TaPt3Se8 (C2/m)

The starting structure is that of PtSe2 (P-3m1), with 1/4 of the Pt replaced by Ta in one ordered arrangement.

How was it computed?
r2SCAN+D3(BJ): meta-GGA DFT (our DFT code), gave the structure
HSE06+D3(BJ): hybrid DFT (our DFT code), relaxed for itself
rVV10: plane-wave DFT (our DFT code), relaxed for itself

Computing times, on virtual CPUs of a shared AMD EPYC server
Method | k-points | One run
r2SCAN+D3(BJ) (our DFT code) | 8×5×8 | 2 min on 2 CPUs
r2SCAN+D3(BJ) (VASP) | 8×5×8 | not given
rVV10 (our DFT code) | 8×5×8 | 1.8 min on 2 CPUs
r2SCAN (our DFT code) | 8×5×8 | 81 s on 2 CPUs
rMS-RPBEl (VASP) | 8×5×8 | not given
HSE03 (our DFT code) | 8×5×8 | 91 s on 16 CPUs
HSE06+D3(BJ) (our DFT code) | 8×5×8 | 71 s on 16 CPUs
One run is the wall time to compute the 12-atom cell from scratch, at fixed geometry with those k-points, plus any analysis of its bands, orbitals and charges, which differs between methods.

A machine-learned potential finds that this structure, once disturbed, distorts and gains at least 16 meV per atom. HSE06+D3(BJ) (our DFT code): In tests on layered crystals, this functional made a layer's own lattice about 1% too small, and put the layers about 3% too close. HSE06+D3(BJ) tends to make a metal's bands too wide and its moments too large, so a GGA is often nearer to measurement. The density of states is a broadened average over interpolated bands, and can be 20% or more from the value at the Fermi level itself.

What does the calculation predict?
Property | Method and value
Formation energy (eV/atom) | r2SCAN+D3(BJ) gives −0.499, HSE06+D3(BJ) gives −0.491, rVV10 gives −0.387
Volume per atom (Å³) | r2SCAN+D3(BJ) gives 22.17, HSE06+D3(BJ) gives 20.34, rVV10 gives 22.80
Density of states within 0.4 eV of E_F (states/eV per atom) | r2SCAN+D3(BJ) gives 0.26, HSE06+D3(BJ) gives 0.23, rVV10 gives 0.35

It has no band gap in r2SCAN+D3(BJ), and the states at the Fermi level are mainly Ta d and Se p. It has none in HSE03 or HSE06+D3(BJ) either. The tight-binding model GFN1-xTB has no result, as its cell changes shape by over a third as it relaxes.

Where are the atoms?
The crystal is monoclinic (C2/m). Its primitive cell in POSCAR format:
TaPt3Se8
1.0
0 3.6747 0
6.3646 0 0.0102
-3.1574 -1.8374 -11.3781
Se Ta Pt
8 1 3
Direct
0.0625 0.7261 0.1251
0.1921 0.5259 0.3842
0.5654 0.2382 0.1308
0.6913 0.0246 0.3826
0.3087 0.9754 0.6174
0.4346 0.7618 0.8692
0.8079 0.4741 0.6158
0.9375 0.2739 0.8749
0 0 0
0.7502 0.7502 0.5004
0.2498 0.2498 0.4996
0.5 0.5 0